Crystal record: Li2MnNb2O7 (I4/mmm)

The starting structure is that of Li2CaTa2O7 (I4/mmm), with Ca replaced by Mn, and Ta replaced by Nb.

VASP relaxed the atoms and the lattice in PBE+U, with PBE PAW potentials (Li_sv, O, Mn_pv, Nb_pv), a 520 eV cutoff, Gaussian smearing of 0.05 eV, U = 3.9 eV on Mn d and 6×3×6 k-points along the computed cell's own vectors. r2SCAN was run once at that geometry, with no U, from the same starting spins. The spins are collinear and spin–orbit coupling is left out, so no moment has an orbital part. An atom's moment is the part within a sphere round it, so the atoms' moments needn't add up to the cell's. In a test, such moments on V to Ni lay typically 0.2 to 0.4 μB from measured ordered moments. In a test, a search of spin orders like the one below ended with antiparallel spins for three in four known antiferromagnets, and with parallel ones for seven in eight ferromagnets.

Computing times, on virtual CPUs of a shared Intel Xeon server
Method | k-points | Work | Runs | Total CPU time
PBE+U (VASP) | 6×3×6 | 1 cell of 24 atoms, relaxed | 7 | 3.7 h
r2SCAN (VASP) | 6×3×6 | 1 cell of 24 atoms, fixed geometry | 1 | 96 min
A total includes any relaxation, mostly from another method's geometry, and further runs for band edges, spin states, other properties or references, whose cells and meshes can differ.

A machine-learned potential finds that the relaxed structure, once disturbed, distorts and gains about 106 meV per atom or more. The PBE+U formation energy is against the pure elements, each relaxed by the same method but with no U on Mn. It includes the fitted corrections of Wang et al. (2021) that the Materials Project uses: −0.687 eV for each O and −1.668 eV for each Mn. In a test on known compounds, such values lay typically 0.05 eV per atom from measured enthalpies, and over 0.18 in one case of ten. It doesn't show whether the crystal is stable against other compounds.

The crystal is tetragonal (I4/mmm). Its 24-atom cell in extended XYZ format, in Å:
24
Lattice="0 -3.9683 0 -7.9366 0 0 1.9842 -1.9842 -9.1852" pbc="T T T"
Li -1.984 -3.968 -4.593
Li 0 -1.984 -4.593
Li -5.952 -3.968 -4.593
Li -3.968 -1.984 -4.593
O -1.984 -3.968 -7.372
O -1.984 -1.984 -3.971
O -1.984 -3.968 -1.813
O 0 -1.984 -1.813
O 0 -3.968 -5.214
O 0 -1.984 -7.372
O -1.984 -1.984 0
O -5.952 -3.968 -7.372
O -5.952 -1.984 -3.971
O -5.952 -3.968 -1.813
O -3.968 -1.984 -1.813
O -3.968 -3.968 -5.214
O -3.968 -1.984 -7.372
O -5.952 -1.984 0
Mn 0 0 0
Mn -3.968 0 0
Nb 0 -3.968 -7.133
Nb -1.984 -1.984 -2.052
Nb -3.968 -3.968 -7.133
Nb -5.952 -1.984 -2.052

Spin moments in μB, in the same order of atoms:
PBE+U: 0.00 0.00 0.00 0.00 −0.01 0.00 0.00 0.01 0.00 0.00 0.00 0.01 0.00 0.00 −0.01 0.00 0.00 0.00 4.69 −4.69 0.00 0.00 0.00 0.00
r2SCAN: 0.00 0.00 0.00 0.00 −0.02 0.00 0.00 0.02 0.00 0.00 0.00 0.02 0.00 0.00 −0.02 0.00 0.00 0.00 4.63 −4.63 0.00 0.00 0.00 0.00

Net spin moment of the 24-atom cell: PBE+U gives 0.00 μB, r2SCAN gives 0.00 μB
Formation energy: PBE+U gives −2.617 eV/atom
Volume: PBE+U gives 12.05 Å³ per atom

In PBE+U the state given has antiparallel spins that cancel, and a gap at the computed k-points. Its spins started with sizes of 5 μB on Mn. The cell was doubled to hold this order. The crystal was first relaxed from a start with parallel spins, and two other patterns of signs were then tried at that geometry. The lower lay 4 meV per atom of Mn below the first state, so it was relaxed in its turn and is the one given. The first had parallel spins, with a net moment of 10.00 μB for this cell. So small a difference leaves the true order open. The relaxation kept the symmetry of the atoms and their starting spins. Any distortions of under 0.02 Å were then averaged out.